Relaxed structures: La3Al2O7

In La3Al2O7, one La atom in 12 (9-fold site) was replaced by K, Sr or Ce. All runs used one cell of 48 atoms, in which the atoms and the lattice relaxed.

La3Al2O7 (I4/mmm), relaxed in PBEsol:
{"group": "I4/mmm", "cell": {"a": 3.754, "c": 20.081}, "sites": [["Al", "4e", 0, 0, 0.405], ["La", "2a", 0, 0, 0], ["La", "4e", 0, 0, 0.1862], ["O", "2b", 0, 0, 0.5], ["O", "4e", 0, 0, 0.307], ["O", "8g", 0, 0.5, 0.0943]]}

K substituting for La (9-fold site) in La3Al2O7 (I4/mmm), 1 in 12, relaxed in PBEsol:
48
Lattice="0.0003 7.5184 0.0001 -7.5184 -0.0003 -0.0001 -1.8796 -1.8796 10.0107" pbc="T T T"
La -7.519 0.001 0.012
O -5.647 1.886 0.005
La -7.52 3.757 0.024
La -3.758 3.758 0.012
O -1.873 5.63 0.006
La -3.757 0.002 0.064
O -5.697 -0.001 1.856
O -1.821 0.001 1.856
O -7.519 1.89 1.898
Al -5.626 1.867 1.926
O -3.758 1.938 1.856
Al -1.892 1.867 1.926
O -5.65 3.76 1.894
O -1.868 3.759 1.898
O -7.517 5.627 1.894
O -3.76 5.58 1.856
Al -5.626 5.651 1.923
Al -1.892 5.652 1.926
La -7.518 -0.001 3.659
K -3.76 -0.001 3.715
La -7.518 3.759 3.697
La -3.759 3.759 3.659
O -5.694 1.939 3.914
O -1.823 1.936 3.915
O -5.698 5.579 3.916
O -1.82 5.584 3.914
O -7.515 -0.003 6.073
O -7.516 3.761 6.096
O -3.762 3.762 6.073
O -3.763 -0.004 6.221
La -5.627 1.868 6.297
La -1.89 1.869 6.296
La -5.627 5.65 6.306
La -1.891 5.65 6.297
Al -7.517 -0.002 8.128
O -5.652 -0.003 8.133
Al -3.761 -0.002 8.114
O -1.866 0 8.124
O -7.518 1.878 8.088
O -3.759 1.893 8.124
Al -7.517 3.76 8.101
O -5.637 3.761 8.093
Al -3.761 3.76 8.128
O -1.881 3.759 8.088
O -7.516 5.64 8.093
O -3.762 5.625 8.133
O -3.751 0.008 10.01
O -7.524 3.753 9.999

K substituting for La (9-fold site) in La3Al2O7 (I4/mmm), 1 in 12, relaxed in r2SCAN:
48
Lattice="0.0003 7.5523 0.0002 -7.5523 -0.0003 -0.0002 -1.8878 -1.8878 10.0755" pbc="T T T"
La -7.553 0 0.01
O -5.671 1.893 0.005
La -7.553 3.775 0.024
La -3.775 3.775 0.01
O -1.883 5.658 0.005
La -3.774 0.002 0.065
O -5.721 -0.001 1.867
O -1.832 0.001 1.866
O -7.553 1.898 1.907
Al -5.65 1.873 1.93
O -3.775 1.944 1.866
Al -1.902 1.874 1.93
O -5.675 3.777 1.902
O -1.878 3.776 1.907
O -3.777 5.607 1.867
O -7.551 5.653 1.902
Al -5.65 5.678 1.928
Al -1.902 5.679 1.93
La -7.554 -0.003 3.68
K -3.777 -0.001 3.738
La -7.552 3.776 3.718
La -3.778 3.774 3.68
O -5.714 1.949 3.922
O -1.834 1.942 3.924
O -5.722 5.606 3.924
O -1.827 5.614 3.922
O -7.551 -0.005 6.126
O -3.78 3.777 6.127
O -7.548 3.78 6.151
O -3.777 -0.001 6.28
La -5.651 1.878 6.337
La -1.899 1.877 6.337
La -5.653 5.675 6.347
La -1.898 5.677 6.337
O -7.551 1.886 8.145
O -1.889 3.777 8.146
Al -7.55 -0.002 8.19
O -5.679 -0.002 8.188
Al -3.777 -0.001 8.173
O -1.873 0 8.182
O -3.776 1.903 8.182
Al -7.55 3.778 8.162
O -5.662 3.778 8.152
Al -3.777 3.778 8.19
O -3.778 5.65 8.188
O -7.55 5.666 8.152
O -3.769 0.007 10.073
O -7.557 3.771 10.063

K substituting for La (9-fold site) in La3Al2O7 (I4/mmm), 1 in 12, relaxed in HSE06:
48
Lattice="0.0003 7.5287 0.0001 -7.5287 -0.0003 -0.0001 -1.8822 -1.8822 10.0456" pbc="T T T"
La -0.002 0.003 0.009
O -5.658 1.891 0.006
La -7.532 3.761 0.026
La -3.762 3.762 0.009
O -1.873 5.635 0.006
La -3.761 0.003 0.065
O -5.707 -0.001 1.858
O -1.822 0.001 1.854
O -7.529 1.893 1.909
Al -5.633 1.869 1.927
O -3.763 1.942 1.854
Al -1.895 1.869 1.926
O -5.657 3.765 1.903
O -1.871 3.764 1.909
O -7.527 5.635 1.903
O -3.765 5.586 1.858
Al -5.634 5.658 1.925
Al -1.895 5.66 1.927
La -7.53 0 3.664
K -3.765 -0.001 3.726
La -7.53 3.763 3.716
La -3.764 3.763 3.664
O -5.691 1.939 3.916
O -1.835 1.929 3.916
O -5.702 5.591 3.921
O -1.824 5.602 3.916
O -7.523 -0.011 6.098
O -7.519 3.773 6.126
O -3.775 3.77 6.098
O -3.771 -0.007 6.259
La -5.642 1.878 6.316
La -1.884 1.88 6.311
La -5.642 5.651 6.331
La -1.886 5.65 6.316
Al -3.765 -0.001 8.142
O -7.528 1.881 8.117
Al -7.527 3.766 8.143
O -5.646 3.766 8.131
O -1.883 3.765 8.117
O -7.527 5.647 8.131
Al -7.528 -0.002 8.166
O -5.663 -0.003 8.169
O -1.866 0 8.155
O -3.764 1.898 8.155
Al -3.766 3.765 8.166
O -3.767 5.63 8.169
O -3.753 0.011 10.043
O -7.537 3.755 10.035

Sr substituting for La (9-fold site) in La3Al2O7 (I4/mmm), 1 in 12, relaxed in PBEsol:
48
Lattice="0 7.5148 0.0002 -7.5148 0 -0.0002 -1.8784 -1.8784 10.005" pbc="T T T"
La -3.755 0.002 0.02
La -0.002 0.002 0.006
O -5.646 1.892 0.003
La -3.755 3.755 0.006
La -0.002 3.755 0.011
O -1.865 5.626 0.003
O -5.66 0 1.864
O -1.855 0 1.867
O -7.515 1.885 1.907
Al -5.63 1.873 1.913
O -3.757 1.903 1.867
Al -1.885 1.873 1.912
O -5.642 3.758 1.911
O -1.873 3.757 1.907
O -7.515 5.63 1.911
Al -5.63 5.642 1.912
O -3.758 5.612 1.864
Al -1.885 5.642 1.913
La -7.514 0 3.7
Sr -3.758 0 3.686
La -7.514 3.758 3.73
La -3.757 3.758 3.701
O -5.637 1.874 3.892
O -1.879 1.879 3.892
O -5.633 5.64 3.894
O -1.883 5.636 3.892
O -7.512 -0.004 6.104
O -3.759 -0.002 6.143
O -7.51 3.762 6.127
O -3.761 3.76 6.104
La -5.635 1.879 6.282
La -1.879 1.878 6.281
La -5.636 5.636 6.285
La -1.878 5.637 6.282
Al -7.515 0.001 8.109
O -5.641 -0.001 8.122
Al -3.757 0.001 8.091
O -1.873 0 8.112
O -7.514 1.878 8.099
O -3.758 1.884 8.112
Al -7.515 3.757 8.104
O -5.635 3.759 8.115
Al -3.757 3.757 8.109
O -1.88 3.758 8.099
O -7.513 5.637 8.115
O -3.759 5.632 8.122
O -3.747 0.011 10.002
O -7.528 3.744 10.003

Sr substituting for La (9-fold site) in La3Al2O7 (I4/mmm), 1 in 12, relaxed in r2SCAN:
48
Lattice="0 7.5521 -0.0001 -7.5521 0 0.0001 -1.8882 -1.8882 10.0646" pbc="T T T"
La -3.774 0.002 0.02
La -0.002 0.002 0.006
O -5.678 1.903 0.003
La -3.774 3.774 0.006
La -0.002 3.774 0.013
O -1.873 5.65 0.003
O -5.687 0 1.872
O -1.865 0 1.867
O -7.552 1.893 1.922
Al -5.656 1.883 1.918
O -3.776 1.911 1.867
Al -1.896 1.88 1.916
O -5.669 3.776 1.919
O -1.883 3.776 1.922
O -3.776 5.641 1.872
O -7.552 5.659 1.919
Al -5.659 5.669 1.917
Al -1.893 5.672 1.918
La -7.552 0.003 3.722
Sr -3.777 -0.001 3.695
La -3.773 3.777 3.722
La -7.556 3.772 3.761
O -5.648 1.882 3.897
O -1.904 1.872 3.893
O -5.658 5.671 3.902
O -1.894 5.68 3.897
O -7.551 -0.012 6.157
O -3.778 -0.002 6.193
O -7.54 3.788 6.191
O -3.789 3.777 6.157
La -5.67 1.889 6.318
La -1.882 1.894 6.314
La -5.665 5.663 6.325
La -1.887 5.658 6.318
Al -3.774 0.002 8.143
O -7.552 1.886 8.15
O -1.89 3.776 8.149
Al -7.554 0 8.166
O -5.67 -0.002 8.174
O -1.883 -0.001 8.163
O -3.777 1.893 8.163
Al -7.552 3.776 8.163
O -5.662 3.777 8.173
Al -3.776 3.774 8.166
O -7.551 5.666 8.173
O -3.778 5.659 8.174
O -3.763 0.014 10.061
O -7.567 3.761 10.063

Sr substituting for La (9-fold site) in La3Al2O7 (I4/mmm), 1 in 12, relaxed in HSE06:
48
Lattice="0.0001 7.5271 0.0001 -7.5271 -0.0001 -0.0001 -1.8817 -1.8817 10.0285" pbc="T T T"
La -3.76 0.003 0.018
La -0.002 0.003 0.005
O -5.662 1.892 0.004
La -3.76 3.761 0.005
La -0.003 3.76 0.013
O -1.871 5.628 0.004
O -5.671 0 1.869
O -1.857 0 1.861
O -7.528 1.887 1.918
Al -5.639 1.876 1.913
O -3.763 1.907 1.861
Al -1.888 1.876 1.912
O -5.651 3.764 1.911
O -1.876 3.763 1.919
O -7.527 5.639 1.911
O -3.764 5.619 1.87
Al -5.64 5.65 1.911
Al -1.887 5.651 1.913
La -7.528 -0.001 3.709
Sr -3.764 -0.001 3.683
La -7.527 3.763 3.749
La -3.764 3.763 3.709
O -5.632 1.88 3.891
O -1.894 1.87 3.89
O -5.643 5.648 3.894
O -1.883 5.658 3.892
O -7.521 -0.003 6.121
O -3.766 3.77 6.121
O -3.771 -0.007 6.172
O -7.525 3.766 6.16
La -5.649 1.885 6.292
La -1.876 1.887 6.29
La -5.646 5.644 6.297
La -1.879 5.641 6.292
Al -7.528 0.001 8.135
Al -3.762 0.001 8.111
O -1.875 -0.001 8.13
O -7.526 1.88 8.123
O -3.764 1.888 8.13
Al -7.527 3.763 8.13
O -5.643 3.765 8.135
Al -3.763 3.762 8.135
O -1.884 3.764 8.123
O -7.525 5.647 8.135
O -5.652 -0.002 8.151
O -3.765 5.639 8.151
O -3.747 0.017 10.026
O -7.538 3.753 10.026

Ce substituting for La (9-fold site) in La3Al2O7 (I4/mmm), 1 in 12, spin-polarized, relaxed in PBEsol:
48
Lattice="0 7.5084 0.0001 -7.5084 0 -0.0001 -1.8769 -1.8769 10.0161" pbc="T T T"
La -3.756 -0.002 0.018
O -5.627 1.874 0.002
O -1.881 1.873 0.004
O -5.629 5.634 -0.001
O -1.88 5.635 0.002
O -5.628 0 1.9
O -1.88 0 1.905
O -7.508 1.876 1.885
Al -5.63 1.875 1.907
O -3.754 1.874 1.905
Al -1.878 1.876 1.907
O -5.63 3.754 1.886
O -1.878 3.754 1.885
O -7.508 5.632 1.886
Al -5.63 5.633 1.907
O -3.755 5.634 1.9
Al -1.879 5.632 1.907
La -7.509 -0.001 3.73
Ce -3.754 0 3.73
La -7.508 3.755 3.72
La -3.755 3.754 3.73
O -5.64 1.881 3.867
O -1.868 1.886 3.869
O -5.636 5.627 3.867
O -1.873 5.622 3.867
O -7.508 0.003 6.145
O -7.511 3.751 6.125
O -3.751 3.754 6.145
O -3.754 0 6.156
La -5.616 1.863 6.279
La -1.892 1.862 6.28
La -5.617 5.646 6.281
La -1.891 5.647 6.279
Al -7.507 -0.001 8.113
O -5.631 0.002 8.128
Al -3.756 -0.001 8.12
O -1.877 0.001 8.132
O -7.509 1.877 8.125
O -3.753 1.877 8.132
Al -7.507 3.755 8.101
O -5.631 3.752 8.119
Al -3.755 3.756 8.113
O -1.877 3.754 8.125
O -7.51 5.632 8.119
O -3.752 5.631 8.128
La -9.383 1.879 10.013
La -5.633 1.879 10.013
La -9.383 5.63 10.013
